Relaxed structures: Ti2TaNbRu4

In Ti2TaNbRu4, every Ta atom was replaced by Mo, Hf or W. Each began in the structure of Ti2TaNbRu4, and the atoms and the lattice relaxed within its symmetry.

Ti2TaNbRu4 (P4/mmm), relaxed in rev-vdW-DF2 (VASP):
{"group": "P4/mmm", "cell": {"a": 4.398, "c": 6.237}, "sites": [["Nb", "1a", 0, 0, 0], ["Ru", "4i", 0, 0.5, 0.2517], ["Ta", "1d", 0.5, 0.5, 0.5], ["Ti", "1b", 0, 0, 0.5], ["Ti", "1c", 0.5, 0.5, 0]]}

Ti2TaNbRu4 (P4/mmm), relaxed in optPBE-vdW (VASP):
{"group": "P4/mmm", "cell": {"a": 4.431, "c": 6.278}, "sites": [["Nb", "1a", 0, 0, 0], ["Ru", "4i", 0, 0.5, 0.2518], ["Ta", "1d", 0.5, 0.5, 0.5], ["Ti", "1b", 0, 0, 0.5], ["Ti", "1c", 0.5, 0.5, 0]]}

Ti2TaNbRu4 (P4/mmm), relaxed in r2SCAN+D3(BJ) (our DFT code):
{"group": "P4/mmm", "cell": {"a": 4.38, "c": 6.208}, "sites": [["Nb", "1a", 0, 0, 0], ["Ru", "4i", 0, 0.5, 0.252], ["Ta", "1d", 0.5, 0.5, 0.5], ["Ti", "1b", 0, 0, 0.5], ["Ti", "1c", 0.5, 0.5, 0]]}

Ti2TaNbRu4 (P4/mmm), relaxed in HSE06 (our DFT code):
{"group": "P4/mmm", "cell": {"a": 4.382, "c": 6.208}, "sites": [["Nb", "1a", 0, 0, 0], ["Ru", "4i", 0, 0.5, 0.2521], ["Ta", "1d", 0.5, 0.5, 0.5], ["Ti", "1b", 0, 0, 0.5], ["Ti", "1c", 0.5, 0.5, 0]]}

Ti2TaNbRu4 (P4/mmm), relaxed in HSEsol+SOC (our DFT code):
{"group": "P4/mmm", "cell": {"a": 4.356, "c": 6.16}, "sites": [["Nb", "1a", 0, 0, 0], ["Ru", "4i", 0, 0.5, 0.252], ["Ta", "1d", 0.5, 0.5, 0.5], ["Ti", "1b", 0, 0, 0.5], ["Ti", "1c", 0.5, 0.5, 0]]}

Ti2MoNbRu4 (P4/mmm), relaxed in PBEsol (our DFT code):
{"group": "P4/mmm", "cell": {"a": 4.292, "c": 6.34}, "sites": [["Mo", "1d", 0.5, 0.5, 0.5], ["Nb", "1a", 0, 0, 0], ["Ru", "4i", 0, 0.5, 0.2458], ["Ti", "1b", 0, 0, 0.5], ["Ti", "1c", 0.5, 0.5, 0]]}

Ti2MoNbRu4 (P4/mmm), relaxed in rev-vdW-DF2 (VASP):
{"group": "P4/mmm", "cell": {"a": 4.312, "c": 6.39}, "sites": [["Mo", "1d", 0.5, 0.5, 0.5], ["Nb", "1a", 0, 0, 0], ["Ru", "4i", 0, 0.5, 0.2454], ["Ti", "1b", 0, 0, 0.5], ["Ti", "1c", 0.5, 0.5, 0]]}

Ti2MoNbRu4 (P4/mmm), relaxed in optPBE-vdW (VASP):
{"group": "P4/mmm", "cell": {"a": 4.342, "c": 6.443}, "sites": [["Mo", "1d", 0.5, 0.5, 0.5], ["Nb", "1a", 0, 0, 0], ["Ru", "4i", 0, 0.5, 0.245], ["Ti", "1b", 0, 0, 0.5], ["Ti", "1c", 0.5, 0.5, 0]]}

Ti2MoNbRu4 (P4/mmm), relaxed in r2SCAN+D3(BJ) (our DFT code):
{"group": "P4/mmm", "cell": {"a": 4.318, "c": 6.292}, "sites": [["Mo", "1d", 0.5, 0.5, 0.5], ["Nb", "1a", 0, 0, 0], ["Ru", "4i", 0, 0.5, 0.2454], ["Ti", "1b", 0, 0, 0.5], ["Ti", "1c", 0.5, 0.5, 0]]}

Ti2MoNbRu4 (P4/mmm), relaxed in HSE06 (our DFT code):
{"group": "P4/mmm", "cell": {"a": 4.332, "c": 6.244}, "sites": [["Mo", "1d", 0.5, 0.5, 0.5], ["Nb", "1a", 0, 0, 0], ["Ru", "4i", 0, 0.5, 0.2428], ["Ti", "1b", 0, 0, 0.5], ["Ti", "1c", 0.5, 0.5, 0]]}

Ti2MoNbRu4 (P4/mmm), relaxed in HSEsol+SOC (our DFT code):
{"group": "P4/mmm", "cell": {"a": 4.305, "c": 6.198}, "sites": [["Mo", "1d", 0.5, 0.5, 0.5], ["Nb", "1a", 0, 0, 0], ["Ru", "4i", 0, 0.5, 0.2432], ["Ti", "1b", 0, 0, 0.5], ["Ti", "1c", 0.5, 0.5, 0]]}

Ti2HfNbRu4 (P4/mmm), relaxed in PBEsol (our DFT code):
{"group": "P4/mmm", "cell": {"a": 4.402, "c": 6.228}, "sites": [["Hf", "1d", 0.5, 0.5, 0.5], ["Nb", "1a", 0, 0, 0], ["Ru", "4i", 0, 0.5, 0.2462], ["Ti", "1b", 0, 0, 0.5], ["Ti", "1c", 0.5, 0.5, 0]]}

Ti2HfNbRu4 (P4/mmm), relaxed in rev-vdW-DF2 (VASP):
{"group": "P4/mmm", "cell": {"a": 4.424, "c": 6.259}, "sites": [["Hf", "1d", 0.5, 0.5, 0.5], ["Nb", "1a", 0, 0, 0], ["Ru", "4i", 0, 0.5, 0.2466], ["Ti", "1b", 0, 0, 0.5], ["Ti", "1c", 0.5, 0.5, 0]]}

Ti2HfNbRu4 (P4/mmm), relaxed in optPBE-vdW (VASP):
{"group": "P4/mmm", "cell": {"a": 4.458, "c": 6.307}, "sites": [["Hf", "1d", 0.5, 0.5, 0.5], ["Nb", "1a", 0, 0, 0], ["Ru", "4i", 0, 0.5, 0.2465], ["Ti", "1b", 0, 0, 0.5], ["Ti", "1c", 0.5, 0.5, 0]]}

Ti2HfNbRu4 (P4/mmm), relaxed in r2SCAN+D3(BJ) (our DFT code):
{"group": "P4/mmm", "cell": {"a": 4.41, "c": 6.239}, "sites": [["Hf", "1d", 0.5, 0.5, 0.5], ["Nb", "1a", 0, 0, 0], ["Ru", "4i", 0, 0.5, 0.2465], ["Ti", "1b", 0, 0, 0.5], ["Ti", "1c", 0.5, 0.5, 0]]}

Ti2HfNbRu4 (P4/mmm), relaxed in HSE06 (our DFT code):
{"group": "P4/mmm", "cell": {"a": 4.415, "c": 6.247}, "sites": [["Hf", "1d", 0.5, 0.5, 0.5], ["Nb", "1a", 0, 0, 0], ["Ru", "4i", 0, 0.5, 0.2459], ["Ti", "1b", 0, 0, 0.5], ["Ti", "1c", 0.5, 0.5, 0]]}

Ti2HfNbRu4 (P4/mmm), relaxed in HSEsol+SOC (our DFT code):
{"group": "P4/mmm", "cell": {"a": 4.384, "c": 6.204}, "sites": [["Hf", "1d", 0.5, 0.5, 0.5], ["Nb", "1a", 0, 0, 0], ["Ru", "4i", 0, 0.5, 0.2461], ["Ti", "1b", 0, 0, 0.5], ["Ti", "1c", 0.5, 0.5, 0]]}

Ti2WNbRu4 (P4/mmm), relaxed in PBEsol (our DFT code):
{"group": "P4/mmm", "cell": {"a": 4.384, "c": 6.089}, "sites": [["Nb", "1a", 0, 0, 0], ["Ru", "4i", 0, 0.5, 0.2517], ["Ti", "1b", 0, 0, 0.5], ["Ti", "1c", 0.5, 0.5, 0], ["W", "1d", 0.5, 0.5, 0.5]]}

Ti2WNbRu4 (P4/mmm), relaxed in rev-vdW-DF2 (VASP):
{"group": "P4/mmm", "cell": {"a": 4.414, "c": 6.107}, "sites": [["Nb", "1a", 0, 0, 0], ["Ru", "4i", 0, 0.5, 0.2515], ["Ti", "1b", 0, 0, 0.5], ["Ti", "1c", 0.5, 0.5, 0], ["W", "1d", 0.5, 0.5, 0.5]]}

Ti2WNbRu4 (P4/mmm), relaxed in optPBE-vdW (VASP):
{"group": "P4/mmm", "cell": {"a": 4.447, "c": 6.15}, "sites": [["Nb", "1a", 0, 0, 0], ["Ru", "4i", 0, 0.5, 0.2517], ["Ti", "1b", 0, 0, 0.5], ["Ti", "1c", 0.5, 0.5, 0], ["W", "1d", 0.5, 0.5, 0.5]]}

Ti2WNbRu4 (P4/mmm), relaxed in r2SCAN+D3(BJ) (our DFT code):
{"group": "P4/mmm", "cell": {"a": 4.381, "c": 6.119}, "sites": [["Nb", "1a", 0, 0, 0], ["Ru", "4i", 0, 0.5, 0.2516], ["Ti", "1b", 0, 0, 0.5], ["Ti", "1c", 0.5, 0.5, 0], ["W", "1d", 0.5, 0.5, 0.5]]}

Ti2WNbRu4 (P4/mmm), relaxed in HSE06 (our DFT code):
{"group": "P4/mmm", "cell": {"a": 4.362, "c": 6.166}, "sites": [["Nb", "1a", 0, 0, 0], ["Ru", "4i", 0, 0.5, 0.2493], ["Ti", "1b", 0, 0, 0.5], ["Ti", "1c", 0.5, 0.5, 0], ["W", "1d", 0.5, 0.5, 0.5]]}

Ti2WNbRu4 (P4/mmm), relaxed in HSEsol+SOC (our DFT code):
{"group": "P4/mmm", "cell": {"a": 4.332, "c": 6.138}, "sites": [["Nb", "1a", 0, 0, 0], ["Ru", "4i", 0, 0.5, 0.2484], ["Ti", "1b", 0, 0, 0.5], ["Ti", "1c", 0.5, 0.5, 0], ["W", "1d", 0.5, 0.5, 0.5]]}
